Relaxed structures: Ba3In2As4

In Ba3In2As4, one In atom in 6 was replaced by Cd, Sn or Pb. All runs used one cell of 27 atoms, in which the atoms and the lattice relaxed.

Ba3In2As4 (C2/m), relaxed in r2SCAN+rVV10:
{"group": "C2/m", "cell": {"a": 14.961, "b": 4.447, "c": 10.142, "beta": 123.76}, "sites": [["As", "4i", 0.1005, 0, 0.4073], ["As", "4i", 0.1838, 0.5, 0.091], ["Ba", "2a", 0, 0, 0], ["Ba", "4i", 0.1296, 0.5, 0.7374], ["In", "4i", 0.1839, 0.5, 0.3454]]}

Cd substituting for In in Ba3In2As4 (C2/m), 1 in 6, relaxed in r2SCAN:
27
Lattice="-7.5316 -6.6519 -0.0805 -7.5316 6.6519 -0.0805 5.7011 0 -8.4307" pbc="T T T"
Ba -1.882 -2.217 -8.494
As -7.095 -2.217 -7.793
As -7.142 2.236 -7.792
As 0.39 -0.019 -7.712
Ba -5.282 -4.455 -6.287
Ba -5.282 0.021 -6.287
Ba -5.275 4.435 -6.299
In -8.555 -2.217 -5.651
In -8.561 2.266 -5.603
In -1.03 -0.048 -5.522
As -2.697 -2.217 -5.094
As -10.146 -0.003 -5.148
As -2.614 2.22 -5.068
As -6.751 -2.217 -3.525
As 0.831 0.058 -3.468
As -6.7 2.159 -3.549
In -8.321 0.008 -3.033
In -0.789 2.209 -2.953
Cd -0.767 -2.217 -2.931
Ba -4.064 -4.383 -2.301
Ba -4.064 -0.052 -2.301
Ba -4.107 4.435 -2.307
As -9.799 0.019 -0.895
As -2.268 2.198 -0.815
As -2.23 -2.217 -0.745
Ba -7.52 2.22 -0.099
Ba -7.52 6.649 -0.099

Cd substituting for In in Ba3In2As4 (C2/m), 1 in 6, relaxed in PBEsol:
27
Lattice="-7.3703 -6.5619 -0.1185 -7.3703 6.5619 -0.1185 5.5348 0 -8.2662" pbc="T T T"
Ba -1.887 -2.187 -8.366
As -6.94 -2.187 -7.744
As -6.99 2.206 -7.744
As 0.38 -0.019 -7.625
Ba -5.225 -4.396 -6.164
Ba -5.225 0.021 -6.164
Ba -5.219 4.375 -6.181
In -8.419 -2.187 -5.618
In -8.424 2.233 -5.568
In -1.054 -0.046 -5.45
As -10.013 -0.002 -5.096
As -2.721 -2.187 -5.002
As -2.643 2.19 -4.978
As -6.566 -2.187 -3.527
As -6.528 2.145 -3.542
As 0.842 0.043 -3.423
In -8.143 0.008 -3.016
Cd -0.751 -2.187 -2.89
In -0.773 2.18 -2.898
Ba -3.959 -4.322 -2.332
Ba -3.959 -0.053 -2.332
Ba -4.008 4.375 -2.346
As -9.634 0.017 -0.891
As -2.264 2.17 -0.772
As -2.211 -2.187 -0.715
Ba -7.356 2.189 -0.138
Ba -7.356 6.56 -0.138

Cd substituting for In in Ba3In2As4 (C2/m), 1 in 6, relaxed in r2SCAN+rVV10:
27
Lattice="-7.4719 -6.6021 -0.1014 -7.4719 6.6021 -0.1014 5.6316 0 -8.35" pbc="T T T"
Ba -1.896 -2.201 -8.436
As -7.045 -2.201 -7.765
As -7.092 2.224 -7.765
As 0.38 -0.023 -7.664
Ba -5.263 -4.423 -6.226
Ba -5.263 0.022 -6.226
Ba -5.256 4.401 -6.227
In -8.511 -2.201 -5.635
In -8.516 2.251 -5.588
In -1.044 -0.05 -5.486
As -10.102 -0.001 -5.129
As -2.712 -2.201 -5.05
As -2.63 2.201 -5.028
As -6.687 -2.201 -3.527
As -6.637 2.15 -3.549
As 0.835 0.051 -3.448
In -8.257 0.011 -3.032
Cd -0.76 -2.201 -2.907
In -0.785 2.19 -2.93
Ba -4.034 -4.348 -2.329
Ba -4.034 -0.053 -2.329
Ba -4.074 4.401 -2.332
As -9.74 0.024 -0.906
As -2.268 2.177 -0.805
As -2.226 -2.201 -0.733
Ba -14.929 -0.001 -0.22
Ba -7.457 2.202 -0.119

Sn substituting for In in Ba3In2As4 (C2/m), 1 in 6, relaxed in r2SCAN:
27
Lattice="-7.4355 -6.879 0.0281 -7.4355 6.879 0.0281 5.7512 0 -8.5142" pbc="T T T"
Ba -1.696 -6.868 -8.479
Ba -1.696 2.282 -8.479
As -6.943 -2.293 -7.674
As 0.538 0.013 -7.686
As -6.897 2.28 -7.658
Ba -5.071 -4.564 -6.305
Ba -5.071 -0.022 -6.305
Ba -5.084 4.586 -6.267
In -8.379 -2.293 -5.512
In -0.937 0.054 -5.546
In -8.373 2.239 -5.518
As -2.52 2.306 -5.069
As -2.449 -2.293 -5.041
As -9.956 -0.013 -5.041
As -6.602 -2.293 -3.396
As 0.787 0.041 -3.395
As -6.648 2.252 -3.367
Sn -0.71 -2.293 -2.957
In -8.178 -0.043 -2.914
In -0.742 2.336 -2.942
Ba -4.062 -4.633 -2.18
Ba -4.062 0.047 -2.18
Ba -4.041 4.586 -2.151
As -2.221 -2.293 -0.857
As -9.631 -0.018 -0.76
As -2.196 2.311 -0.788
Ba -7.401 -2.293 0.028

Sn substituting for In in Ba3In2As4 (C2/m), 1 in 6, relaxed in PBEsol:
27
Lattice="-7.2643 -6.8003 -0.0271 -7.2643 6.8003 -0.0271 5.5564 0 -8.313" pbc="T T T"
Ba 5.536 0.009 -8.304
Ba -1.729 2.257 -8.331
As -6.821 -2.267 -7.629
As 0.504 0.022 -7.583
As -6.76 2.245 -7.61
Ba -5.037 -4.501 -6.169
Ba -5.037 -0.033 -6.169
Ba -5.064 4.534 -6.114
In -8.266 -2.267 -5.476
In -0.989 0.05 -5.458
In -8.253 2.216 -5.485
As -9.829 -0.01 -4.983
As -2.565 2.277 -4.956
As -2.489 -2.267 -4.935
As -6.404 -2.267 -3.423
As 0.807 0.033 -3.36
As -6.457 2.234 -3.387
Sn -0.694 -2.267 -2.89
In -7.972 -0.042 -2.917
In -0.708 2.309 -2.89
Ba -3.942 -4.59 -2.23
Ba -3.942 0.056 -2.23
Ba -3.925 4.534 -2.2
As -2.226 -2.267 -0.803
As -9.436 -0.027 -0.775
As -2.172 2.294 -0.747
Ba -7.215 -2.267 -0.033

Sn substituting for In in Ba3In2As4 (C2/m), 1 in 6, relaxed in r2SCAN+rVV10:
27
Lattice="-7.3563 -6.8392 -0.0144 -7.3563 6.8392 -0.0144 5.6418 0 -8.3976" pbc="T T T"
Ba 5.626 0.01 -8.39
Ba -1.73 2.269 -8.405
As -6.906 -2.28 -7.656
As 0.503 0.017 -7.625
As -6.853 2.262 -7.639
Ba -5.075 -4.532 -6.229
Ba -5.075 -0.028 -6.229
Ba -5.099 4.559 -6.178
In -8.344 -2.28 -5.506
In -0.977 0.055 -5.5
In -8.334 2.225 -5.514
As -2.478 -2.28 -4.982
As -9.911 -0.012 -5.022
As -2.555 2.292 -5.007
As -6.515 -2.28 -3.429
As 0.788 0.036 -3.381
As -6.568 2.243 -3.395
Sn -0.707 -2.28 -2.926
In -8.085 -0.044 -2.932
In -0.729 2.324 -2.917
Ba -4.003 -4.611 -2.23
Ba -4.003 0.052 -2.23
Ba -3.989 4.559 -2.198
As -2.222 -2.28 -0.839
As -9.54 -0.023 -0.791
As -2.184 2.303 -0.776
Ba -7.313 -2.28 -0.017

Pb substituting for In in Ba3In2As4 (C2/m), 1 in 6, relaxed in r2SCAN:
27
Lattice="-7.485 -6.8604 0.0256 -7.485 6.8604 0.0256 5.7862 0 -8.5269" pbc="T T T"
Ba -1.689 -2.287 -8.47
As -7.003 -2.287 -7.717
As 0.515 0.008 -7.701
As -6.97 2.279 -7.675
Ba -5.134 -4.559 -6.298
Ba -5.134 -0.015 -6.298
Ba -5.128 4.574 -6.282
In -8.434 -2.287 -5.555
In -0.93 0.066 -5.538
In -8.415 2.221 -5.512
As -2.495 -2.287 -5.079
As -10.027 -0.033 -5.063
As -2.542 2.32 -5.089
As 0.87 0.255 -3.46
As -6.676 -2.287 -3.41
As -6.616 2.032 -3.435
Pb -0.611 -2.287 -2.945
In -8.267 -0.078 -2.914
In -0.782 2.365 -2.94
Ba -4.074 -4.582 -2.171
Ba -4.074 0.009 -2.171
Ba -4.062 4.574 -2.163
As -2.254 -2.287 -0.775
As -9.713 -0.023 -0.761
As -2.228 2.31 -0.786
Ba -7.502 -6.833 0.026
Ba -7.502 2.259 0.026

Pb substituting for In in Ba3In2As4 (C2/m), 1 in 6, relaxed in PBEsol:
27
Lattice="-7.3012 -6.7862 -0.0349 -7.3012 6.7862 -0.0349 5.5759 0 -8.3222" pbc="T T T"
Ba -1.754 -6.757 -8.352
Ba -1.754 2.232 -8.352
Ba -1.695 -2.262 -8.329
As -6.876 -2.262 -7.683
As 0.48 0.02 -7.595
As -6.821 2.242 -7.63
Ba -5.09 -4.491 -6.164
Ba -5.09 -0.033 -6.164
Ba -5.107 4.524 -6.128
In -8.31 -2.262 -5.526
In -8.286 2.2 -5.476
In -0.985 0.062 -5.442
As -2.535 -2.262 -4.976
As -9.892 -0.035 -5.012
As -2.591 2.297 -4.977
As -6.422 2.014 -3.453
As -6.461 -2.262 -3.444
As 0.879 0.248 -3.418
Pb -0.583 -2.262 -2.888
In -8.049 -0.083 -2.923
In -0.748 2.345 -2.888
Ba -3.945 -4.541 -2.23
Ba -3.945 0.017 -2.23
Ba -3.949 4.524 -2.234
As -9.509 -0.04 -0.782
As -2.251 -2.262 -0.732
As -2.208 2.302 -0.747

Pb substituting for In in Ba3In2As4 (C2/m), 1 in 6, relaxed in r2SCAN+rVV10:
27
Lattice="-7.4052 -6.8202 -0.02 -7.4052 6.8202 -0.02 5.673 0 -8.4066" pbc="T T T"
Ba -1.71 -2.273 -8.398
As -6.974 -2.273 -7.705
As -6.926 2.259 -7.657
As 0.479 0.014 -7.637
Ba -5.135 -4.52 -6.226
Ba -5.135 -0.027 -6.226
Ba -5.149 4.547 -6.188
In -8.402 -2.273 -5.553
In -0.97 0.066 -5.484
In -8.376 2.208 -5.504
As -2.525 -2.273 -5.016
As -9.987 -0.033 -5.047
As -2.582 2.307 -5.027
As -6.539 2.016 -3.459
As -6.586 -2.273 -3.447
As 0.866 0.258 -3.439
Pb -0.6 -2.273 -2.911
In -8.174 -0.084 -2.935
In -0.769 2.358 -2.915
Ba -4.01 -4.559 -2.228
Ba -4.01 0.012 -2.228
Ba -4.02 4.547 -2.222
As -2.256 -2.273 -0.757
As -9.625 -0.034 -0.796
As -2.22 2.307 -0.776
Ba -7.428 -6.79 -0.02
Ba -7.428 2.243 -0.02
